Relaxed structures: Ta4SnC2As

In Ta4SnC2As, one Ta atom in 16 (site 1 of 2) was replaced by Zr, Hf or W. All runs used one cell of 32 atoms, in which the atoms and the lattice relaxed.

Ta4SnC2As (P-6m2), relaxed in r2SCAN:
{"group": "P-6m2", "cell": {"a": 3.298, "c": 12.692}, "sites": [["As", "1d", "1/3", "2/3", 0.5], ["C", "2i", "2/3", "1/3", 0.2645], ["Sn", "1a", 0, 0, 0], ["Ta", "2g", 0, 0, 0.3551], ["Ta", "2h", "1/3", "2/3", 0.1787]]}

Zr substituting for Ta (site 1 of 2) in Ta4SnC2As (P-6m2), 1 in 16, relaxed in r2SCAN:
{"group": "P3m1", "cell": {"a": 6.612, "c": 12.735}, "sites": [["As", "1c", "2/3", "1/3", 0.5007], ["As", "3d", 0.1698, 0.3397, 0.5028], ["C", "1b", "1/3", "2/3", 0.2646], ["C", "1b", "1/3", "2/3", 0.7363], ["C", "3d", 0.3319, 0.166, 0.7359], ["C", "3d", 0.3371, 0.1685, 0.2619], ["Sn", "1a", 0, 0, 0.9998], ["Sn", "3d", 0.0003, 0.5002, 0.9993], ["Ta", "1a", 0, 0, 0.6441], ["Ta", "1c", "2/3", "1/3", 0.1759], ["Ta", "1c", "2/3", "1/3", 0.8211], ["Ta", "3d", 0.0006, 0.5003, 0.6463], ["Ta", "3d", 0.1667, 0.3333, 0.8215], ["Ta", "3d", 0.1671, 0.3342, 0.1778], ["Ta", "3d", 0.5008, 0.0015, 0.3535], ["Zr", "1a", 0, 0, 0.3604]]}

Zr substituting for Ta (site 1 of 2) in Ta4SnC2As (P-6m2), 1 in 16, relaxed in PBEsol:
{"group": "P3m1", "cell": {"a": 6.528, "c": 12.823}, "sites": [["As", "1c", "2/3", "1/3", 0.5008], ["As", "3d", 0.1697, 0.3393, 0.5025], ["C", "1b", "1/3", "2/3", 0.2647], ["C", "1b", "1/3", "2/3", 0.736], ["C", "3d", 0.332, 0.166, 0.7356], ["C", "3d", 0.3372, 0.1686, 0.2625], ["Sn", "1a", 0, 0, 0.9997], ["Sn", "3d", 0.0006, 0.5003, 0.9993], ["Ta", "1a", 0, 0, 0.6435], ["Ta", "1c", "2/3", "1/3", 0.1757], ["Ta", "1c", "2/3", "1/3", 0.8211], ["Ta", "3d", 0.0004, 0.5002, 0.6459], ["Ta", "3d", 0.1665, 0.3329, 0.8214], ["Ta", "3d", 0.1669, 0.3338, 0.178], ["Ta", "3d", 0.5008, 0.0015, 0.3542], ["Zr", "1a", 0, 0, 0.3603]]}

Zr substituting for Ta (site 1 of 2) in Ta4SnC2As (P-6m2), 1 in 16, relaxed in r2SCAN+SOC:
{"group": "P3m1", "cell": {"a": 6.618, "c": 12.705}, "sites": [["As", "1c", "2/3", "1/3", 0.5007], ["As", "3d", 0.1699, 0.3397, 0.5028], ["C", "1b", "1/3", "2/3", 0.2643], ["C", "1b", "1/3", "2/3", 0.7366], ["C", "3d", 0.3319, 0.1659, 0.7362], ["C", "3d", 0.337, 0.1685, 0.2616], ["Sn", "1a", 0, 0, 0.9998], ["Sn", "3d", 0.0003, 0.5002, 0.9992], ["Ta", "1a", 0, 0, 0.6446], ["Ta", "1c", "2/3", "1/3", 0.1757], ["Ta", "1c", "2/3", "1/3", 0.8213], ["Ta", "3d", 0.0006, 0.5003, 0.6468], ["Ta", "3d", 0.1667, 0.3334, 0.8218], ["Ta", "3d", 0.1672, 0.3344, 0.1775], ["Ta", "3d", 0.5007, 0.0015, 0.3531], ["Zr", "1a", 0, 0, 0.3601]]}

Zr substituting for Ta (site 1 of 2) in Ta4SnC2As (P-6m2), 1 in 16, relaxed in HSE06:
{"group": "P3m1", "cell": {"a": 6.584, "c": 12.733}, "sites": [["As", "1c", "2/3", "1/3", 0.5007], ["As", "3d", 0.1697, 0.3394, 0.5026], ["C", "1b", "1/3", "2/3", 0.2645], ["C", "1b", "1/3", "2/3", 0.7363], ["C", "3d", 0.3321, 0.166, 0.7359], ["C", "3d", 0.3365, 0.1682, 0.2622], ["Sn", "1a", 0, 0, 0.9998], ["Sn", "3d", 0.0001, 0.5, 0.9993], ["Ta", "1a", 0, 0, 0.644], ["Ta", "1c", "2/3", "1/3", 0.1764], ["Ta", "1c", "2/3", "1/3", 0.8209], ["Ta", "3d", 0.0007, 0.5003, 0.6461], ["Ta", "3d", 0.1667, 0.3333, 0.8214], ["Ta", "3d", 0.167, 0.3339, 0.178], ["Ta", "3d", 0.5007, 0.0014, 0.3536], ["Zr", "1a", 0, 0, 0.3603]]}

Zr substituting for Ta (site 1 of 2) in Ta4SnC2As (P-6m2), 1 in 16, relaxed in HSE12s:
{"group": "P3m1", "cell": {"a": 6.571, "c": 12.744}, "sites": [["As", "1c", "2/3", "1/3", 0.5007], ["As", "3d", 0.1697, 0.3394, 0.5026], ["C", "1b", "1/3", "2/3", 0.2647], ["C", "1b", "1/3", "2/3", 0.7361], ["C", "3d", 0.3321, 0.166, 0.7356], ["C", "3d", 0.3366, 0.1683, 0.2624], ["Sn", "1a", 0, 0, 0.9998], ["Sn", "3d", 0.0002, 0.5001, 0.9993], ["Ta", "1a", 0, 0, 0.6437], ["Ta", "1c", "2/3", "1/3", 0.1767], ["Ta", "1c", "2/3", "1/3", 0.8206], ["Ta", "3d", 0.0006, 0.5003, 0.6459], ["Ta", "3d", 0.1666, 0.3332, 0.821], ["Ta", "3d", 0.167, 0.3339, 0.1784], ["Ta", "3d", 0.5007, 0.0014, 0.3538], ["Zr", "1a", 0, 0, 0.3605]]}

Hf substituting for Ta (site 1 of 2) in Ta4SnC2As (P-6m2), 1 in 16, relaxed in r2SCAN:
{"group": "P3m1", "cell": {"a": 6.607, "c": 12.723}, "sites": [["As", "1c", "2/3", "1/3", 0.5006], ["As", "3d", 0.1691, 0.3382, 0.502], ["C", "1b", "1/3", "2/3", 0.2647], ["C", "1b", "1/3", "2/3", 0.736], ["C", "3d", 0.3321, 0.166, 0.7357], ["C", "3d", 0.3334, 0.1667, 0.2631], ["Hf", "1a", 0, 0, 0.3597], ["Sn", "1a", 0, 0, 0.9999], ["Sn", "3d", 0.5003, 0.0006, 0.9994], ["Ta", "1a", 0, 0, 0.644], ["Ta", "1c", "2/3", "1/3", 0.1775], ["Ta", "1c", "2/3", "1/3", 0.8208], ["Ta", "3d", 0.0006, 0.5003, 0.6458], ["Ta", "3d", 0.1667, 0.3334, 0.8214], ["Ta", "3d", 0.1673, 0.3345, 0.1778], ["Ta", "3d", 0.5007, 0.0013, 0.3538]]}

Hf substituting for Ta (site 1 of 2) in Ta4SnC2As (P-6m2), 1 in 16, relaxed in PBEsol:
{"group": "P3m1", "cell": {"a": 6.524, "c": 12.81}, "sites": [["As", "1c", "2/3", "1/3", 0.5007], ["As", "3d", 0.169, 0.3379, 0.5019], ["C", "1b", "1/3", "2/3", 0.2648], ["C", "1b", "1/3", "2/3", 0.7357], ["C", "3d", 0.3322, 0.1661, 0.7354], ["C", "3d", 0.3344, 0.1672, 0.2635], ["Hf", "1a", 0, 0, 0.3596], ["Sn", "1a", 0, 0, 0.9998], ["Sn", "3d", 0.5001, 0.0001, 0.9995], ["Ta", "1a", 0, 0, 0.6435], ["Ta", "1c", "2/3", "1/3", 0.177], ["Ta", "1c", "2/3", "1/3", 0.8209], ["Ta", "3d", 0.0005, 0.5002, 0.6454], ["Ta", "3d", 0.1665, 0.333, 0.8213], ["Ta", "3d", 0.167, 0.3341, 0.178], ["Ta", "3d", 0.5006, 0.0012, 0.3545]]}

Hf substituting for Ta (site 1 of 2) in Ta4SnC2As (P-6m2), 1 in 16, relaxed in r2SCAN+SOC:
{"group": "P3m1", "cell": {"a": 6.613, "c": 12.693}, "sites": [["As", "1c", "2/3", "1/3", 0.5006], ["As", "3d", 0.1691, 0.3382, 0.502], ["C", "1b", "1/3", "2/3", 0.2644], ["C", "1b", "1/3", "2/3", 0.7363], ["C", "3d", 0.332, 0.166, 0.736], ["C", "3d", 0.3333, 0.1666, 0.2628], ["Hf", "1a", 0, 0, 0.3594], ["Sn", "1a", 0, 0, 0.9998], ["Sn", "3d", 0.5003, 0.0006, 0.9994], ["Ta", "1a", 0, 0, 0.6445], ["Ta", "1c", "2/3", "1/3", 0.1773], ["Ta", "1c", "2/3", "1/3", 0.821], ["Ta", "3d", 0.0006, 0.5003, 0.6462], ["Ta", "3d", 0.1667, 0.3334, 0.8217], ["Ta", "3d", 0.1673, 0.3347, 0.1775], ["Ta", "3d", 0.5006, 0.0013, 0.3534]]}

Hf substituting for Ta (site 1 of 2) in Ta4SnC2As (P-6m2), 1 in 16, relaxed in HSE06:
{"group": "P3m1", "cell": {"a": 6.582, "c": 12.72}, "sites": [["As", "1c", "2/3", "1/3", 0.5006], ["As", "3d", 0.1693, 0.3385, 0.5021], ["C", "1b", "1/3", "2/3", 0.2645], ["C", "1b", "1/3", "2/3", 0.7361], ["C", "3d", 0.3321, 0.1661, 0.7357], ["C", "3d", 0.3335, 0.1668, 0.263], ["Hf", "1a", 0, 0, 0.3599], ["Sn", "1a", 0, 0, 0.9999], ["Sn", "3d", 0.5004, 0.0007, 0.9994], ["Ta", "1a", 0, 0, 0.6439], ["Ta", "1c", "2/3", "1/3", 0.1777], ["Ta", "1c", "2/3", "1/3", 0.8207], ["Ta", "3d", 0.0006, 0.5003, 0.6458], ["Ta", "3d", 0.1667, 0.3334, 0.8213], ["Ta", "3d", 0.1671, 0.3343, 0.1779], ["Ta", "3d", 0.5006, 0.0012, 0.3537]]}

Hf substituting for Ta (site 1 of 2) in Ta4SnC2As (P-6m2), 1 in 16, relaxed in HSE12s:
{"group": "P3m1", "cell": {"a": 6.569, "c": 12.732}, "sites": [["As", "1c", "2/3", "1/3", 0.5006], ["As", "3d", 0.1693, 0.3386, 0.5022], ["C", "1b", "1/3", "2/3", 0.2647], ["C", "1b", "1/3", "2/3", 0.7359], ["C", "3d", 0.3322, 0.1661, 0.7355], ["C", "3d", 0.3338, 0.1669, 0.2633], ["Hf", "1a", 0, 0, 0.3601], ["Sn", "1a", 0, 0, 0.9999], ["Sn", "3d", 0.5003, 0.0006, 0.9994], ["Ta", "1a", 0, 0, 0.6437], ["Ta", "1c", "2/3", "1/3", 0.1779], ["Ta", "1c", "2/3", "1/3", 0.8204], ["Ta", "3d", 0.0006, 0.5003, 0.6456], ["Ta", "3d", 0.1666, 0.3332, 0.8209], ["Ta", "3d", 0.1671, 0.3343, 0.1783], ["Ta", "3d", 0.5006, 0.0012, 0.3539]]}

W substituting for Ta (site 1 of 2) in Ta4SnC2As (P-6m2), 1 in 16, relaxed in r2SCAN:
{"group": "P3m1", "cell": {"a": 6.596, "c": 12.655}, "sites": [["As", "1c", "2/3", "1/3", 0.4995], ["As", "3d", 0.1647, 0.3294, 0.4986], ["C", "1b", "1/3", "2/3", 0.265], ["C", "1b", "1/3", "2/3", 0.7352], ["C", "3d", 0.3343, 0.1672, 0.7354], ["C", "3d", 0.3347, 0.1673, 0.2649], ["Sn", "1a", 0, 0, 0.0002], ["Sn", "3d", 0.0004, 0.5002, 0.0005], ["Ta", "1a", 0, 0, 0.6464], ["Ta", "1c", "2/3", "1/3", 0.1787], ["Ta", "1c", "2/3", "1/3", 0.8218], ["Ta", "3d", 0.0013, 0.5007, 0.3559], ["Ta", "3d", 0.1663, 0.3326, 0.1797], ["Ta", "3d", 0.1668, 0.3337, 0.8211], ["Ta", "3d", 0.5003, 0.0006, 0.6447], ["W", "1a", 0, 0, 0.3507]]}

W substituting for Ta (site 1 of 2) in Ta4SnC2As (P-6m2), 1 in 16, relaxed in PBEsol:
{"group": "P3m1", "cell": {"a": 6.499, "c": 12.788}, "sites": [["As", "1c", "2/3", "1/3", 0.4995], ["As", "3d", 0.1643, 0.3286, 0.4986], ["C", "1b", "1/3", "2/3", 0.2654], ["C", "1b", "1/3", "2/3", 0.7351], ["C", "3d", 0.3338, 0.1669, 0.265], ["C", "3d", 0.3345, 0.1673, 0.7353], ["Sn", "1a", 0, 0, 0.0002], ["Sn", "3d", 0.0001, 0.5001, 0.0005], ["Ta", "1a", 0, 0, 0.6464], ["Ta", "1c", "2/3", "1/3", 0.1788], ["Ta", "1c", "2/3", "1/3", 0.8223], ["Ta", "3d", 0.0011, 0.5006, 0.3561], ["Ta", "3d", 0.1667, 0.3333, 0.179], ["Ta", "3d", 0.1668, 0.3337, 0.8219], ["Ta", "3d", 0.5002, 0.0004, 0.6442], ["W", "1a", 0, 0, 0.351]]}

W substituting for Ta (site 1 of 2) in Ta4SnC2As (P-6m2), 1 in 16, relaxed in r2SCAN+SOC:
{"group": "P3m1", "cell": {"a": 6.604, "c": 12.622}, "sites": [["As", "1c", "2/3", "1/3", 0.4995], ["As", "3d", 0.1647, 0.3294, 0.4987], ["C", "1b", "1/3", "2/3", 0.2647], ["C", "1b", "1/3", "2/3", 0.7353], ["C", "3d", 0.3343, 0.1671, 0.7356], ["C", "3d", 0.3348, 0.1674, 0.2648], ["Sn", "1a", 0, 0, 0.0001], ["Sn", "3d", 0.0004, 0.5002, 0.0005], ["Ta", "1a", 0, 0, 0.6468], ["Ta", "1c", "2/3", "1/3", 0.1784], ["Ta", "1c", "2/3", "1/3", 0.8218], ["Ta", "3d", 0.0013, 0.5006, 0.3555], ["Ta", "3d", 0.1662, 0.3324, 0.1796], ["Ta", "3d", 0.1668, 0.3337, 0.8212], ["Ta", "3d", 0.5003, 0.0006, 0.6451], ["W", "1a", 0, 0, 0.3501]]}

W substituting for Ta (site 1 of 2) in Ta4SnC2As (P-6m2), 1 in 16, relaxed in HSE06:
{"group": "P3m1", "cell": {"a": 6.576, "c": 12.623}, "sites": [["As", "1c", "2/3", "1/3", 0.4995], ["As", "3d", 0.1646, 0.3292, 0.4985], ["C", "1b", "1/3", "2/3", 0.2649], ["C", "1b", "1/3", "2/3", 0.7354], ["C", "3d", 0.3343, 0.1671, 0.7356], ["C", "3d", 0.3347, 0.1673, 0.2647], ["Sn", "1a", 0, 0, 0.0002], ["Sn", "3d", 0.0004, 0.5002, 0.0005], ["Ta", "1a", 0, 0, 0.6465], ["Ta", "1c", "2/3", "1/3", 0.1785], ["Ta", "1c", "2/3", "1/3", 0.8218], ["Ta", "3d", 0.0014, 0.5007, 0.3559], ["Ta", "3d", 0.1663, 0.3327, 0.1797], ["Ta", "3d", 0.1668, 0.3337, 0.8211], ["Ta", "3d", 0.5004, 0.0008, 0.6449], ["W", "1a", 0, 0, 0.3506]]}

W substituting for Ta (site 1 of 2) in Ta4SnC2As (P-6m2), 1 in 16, relaxed in HSE12s:
{"group": "P3m1", "cell": {"a": 6.561, "c": 12.637}, "sites": [["As", "1c", "2/3", "1/3", 0.4995], ["As", "3d", 0.1645, 0.329, 0.4985], ["C", "1b", "1/3", "2/3", 0.2652], ["C", "1b", "1/3", "2/3", 0.7351], ["C", "3d", 0.3343, 0.1671, 0.7353], ["C", "3d", 0.3347, 0.1674, 0.265], ["Sn", "1a", 0, 0, 0.0002], ["Sn", "3d", 0.0004, 0.5002, 0.0005], ["Ta", "1a", 0, 0, 0.6463], ["Ta", "1c", "2/3", "1/3", 0.1789], ["Ta", "1c", "2/3", "1/3", 0.8214], ["Ta", "3d", 0.0014, 0.5007, 0.3562], ["Ta", "3d", 0.1663, 0.3327, 0.1801], ["Ta", "3d", 0.1668, 0.3336, 0.8208], ["Ta", "3d", 0.5004, 0.0007, 0.6446], ["W", "1a", 0, 0, 0.3507]]}
